Orthorhombic RhCoNi3 from first principles

RhCoNi3 was built from RhCo4 (Immm; itself made from Co by substitution) by replacing 75% of the Co by Ni in an ordered pattern.

The geometry is from PBEsol (VASP, 450 eV cutoff) under symmetry constraints. Single-point runs followed with r2SCAN+rVV10 (VASP). Values from the machine-learned potential MACE-MPA-0 follow a separate relaxation.

Computing times, on virtual CPUs of a shared server
Method | k-points | One run
PBEsol (VASP) | 14×14×14 | 2.9 min on 8 CPUs
r2SCAN+rVV10 (VASP) | 14×14×14 | 20 min on 12 CPUs
MACE-MPA-0 | n/a | under 1 s on 1 CPU
One run is the wall time to compute the 5-atom cell from scratch, at fixed geometry with those k-points, plus any analysis of its bands, orbitals and charges, which differs between methods.

Bulk RhCoNi3 was computed with parallel spins. At its relaxed geometry under PBEsol, the lower of two antiparallel starts ends about 15 meV per magnetic atom higher, and no other order was tried.

Property | Method and value
Formation energy (eV/atom) | PBEsol gives 0.037, MACE-MPA-0 gives 0.033
Spin moment per atom (μB) | PBEsol gives 0.90, r2SCAN+rVV10 gives 1.01
Volume per atom (Å³) | PBEsol gives 11.15, MACE-MPA-0 gives 11.76
Bulk modulus (GPa) | MACE-MPA-0 gives 216

It has no band gap in PBEsol, and the states at the Fermi level are mainly Ni d, Co d and Rh d.

At 0 K, MACE-MPA-0 finds no imaginary vibration in a supercell of 80 atoms. In PBEsol it is unstable against its elements.

data_RhCoNi3
_symmetry_space_group_name_H-M 'Imm2'
_symmetry_Int_Tables_number 44
_cell_length_a 2.524
_cell_length_b 3.525
_cell_length_c 12.532
_cell_angle_alpha 90
_cell_angle_beta 90
_cell_angle_gamma 90
loop_
_atom_site_label
_atom_site_fract_x
_atom_site_fract_y
_atom_site_fract_z
Ni1 0 0 0.3945
Co1 0 0 0.7973
Ni2 0 0 0.2036
Ni3 0 0 0.6044
Rh1 0 0 0.0002